Relaxed structures: HfSnSSe3

Hydrostatic pressure was applied to HfSnSSe3. The atoms and the lattice relaxed at each pressure.

HfSnSSe3 (P3m1), relaxed in LDA (GPAW):
{"group": "P3m1", "cell": {"a": 3.691, "c": 11.8}, "sites": [["Hf", "1b", "1/3", "2/3", 0.5035], ["S", "1a", 0, 0, 0.8694], ["Se", "1a", 0, 0, 0.3711], ["Se", "1c", "2/3", "1/3", 0.1281], ["Se", "1c", "2/3", "1/3", 0.6353], ["Sn", "1b", "1/3", "2/3", 0.9926]]}

HfSnSSe3 (P3m1), relaxed in r2SCAN+rVV10 (VASP):
{"group": "P3m1", "cell": {"a": 3.746, "c": 12.293}, "sites": [["Hf", "1b", "1/3", "2/3", 0.5033], ["S", "1a", 0, 0, 0.8753], ["Se", "1a", 0, 0, 0.3764], ["Se", "1c", "2/3", "1/3", 0.1224], ["Se", "1c", "2/3", "1/3", 0.6297], ["Sn", "1b", "1/3", "2/3", 0.9928]]}

HfSnSSe3 (P3m1), at 1.5 GPa, relaxed in PBE+D3(BJ) (VASP):
{"group": "P3m1", "cell": {"a": 3.709, "c": 11.676}, "sites": [["Hf", "1b", "1/3", "2/3", 0.5034], ["S", "1a", 0, 0, 0.8669], ["Se", "1a", 0, 0, 0.3678], ["Se", "1c", "2/3", "1/3", 0.131], ["Se", "1c", "2/3", "1/3", 0.6384], ["Sn", "1b", "1/3", "2/3", 0.9924]]}

HfSnSSe3 (P3m1), at 1.5 GPa, relaxed in LDA (GPAW):
{"group": "P3m1", "cell": {"a": 3.668, "c": 11.507}, "sites": [["Hf", "1b", "1/3", "2/3", 0.5035], ["S", "1a", 0, 0, 0.866], ["Se", "1a", 0, 0, 0.3674], ["Se", "1c", "2/3", "1/3", 0.1315], ["Se", "1c", "2/3", "1/3", 0.6392], ["Sn", "1b", "1/3", "2/3", 0.9924]]}

HfSnSSe3 (P3m1), at 3 GPa, relaxed in PBE+D3(BJ) (VASP):
{"group": "P3m1", "cell": {"a": 3.685, "c": 11.474}, "sites": [["Hf", "1b", "1/3", "2/3", 0.5035], ["S", "1a", 0, 0, 0.8646], ["Se", "1a", 0, 0, 0.3653], ["Se", "1c", "2/3", "1/3", 0.1333], ["Se", "1c", "2/3", "1/3", 0.6412], ["Sn", "1b", "1/3", "2/3", 0.9922]]}

HfSnSSe3 (P3m1), at 3 GPa, relaxed in LDA (GPAW):
{"group": "P3m1", "cell": {"a": 3.647, "c": 11.292}, "sites": [["Hf", "1b", "1/3", "2/3", 0.5036], ["S", "1a", 0, 0, 0.8635], ["Se", "1a", 0, 0, 0.3646], ["Se", "1c", "2/3", "1/3", 0.1339], ["Se", "1c", "2/3", "1/3", 0.6421], ["Sn", "1b", "1/3", "2/3", 0.9922]]}

HfSnSSe3 (P3m1), at 4.5 GPa, relaxed in PBE+D3(BJ) (VASP):
{"group": "P3m1", "cell": {"a": 3.664, "c": 11.312}, "sites": [["Hf", "1b", "1/3", "2/3", 0.5035], ["S", "1a", 0, 0, 0.8627], ["Se", "1a", 0, 0, 0.3631], ["Se", "1c", "2/3", "1/3", 0.1351], ["Se", "1c", "2/3", "1/3", 0.6434], ["Sn", "1b", "1/3", "2/3", 0.9921]]}

HfSnSSe3 (P3m1), at 4.5 GPa, relaxed in LDA (GPAW):
{"group": "P3m1", "cell": {"a": 3.62, "c": 11.165}, "sites": [["Hf", "1b", "1/3", "2/3", 0.5036], ["S", "1a", 0, 0, 0.8616], ["Se", "1a", 0, 0, 0.3623], ["Se", "1c", "2/3", "1/3", 0.1359], ["Se", "1c", "2/3", "1/3", 0.6445], ["Sn", "1b", "1/3", "2/3", 0.9921]]}

HfSnSSe3 (P3m1), at 4.5 GPa, relaxed in r2SCAN+rVV10 (VASP):
{"group": "P3m1", "cell": {"a": 3.681, "c": 11.51}, "sites": [["Hf", "1b", "1/3", "2/3", 0.5034], ["S", "1a", 0, 0, 0.867], ["Se", "1a", 0, 0, 0.3673], ["Se", "1c", "2/3", "1/3", 0.1308], ["Se", "1c", "2/3", "1/3", 0.6391], ["Sn", "1b", "1/3", "2/3", 0.9924]]}
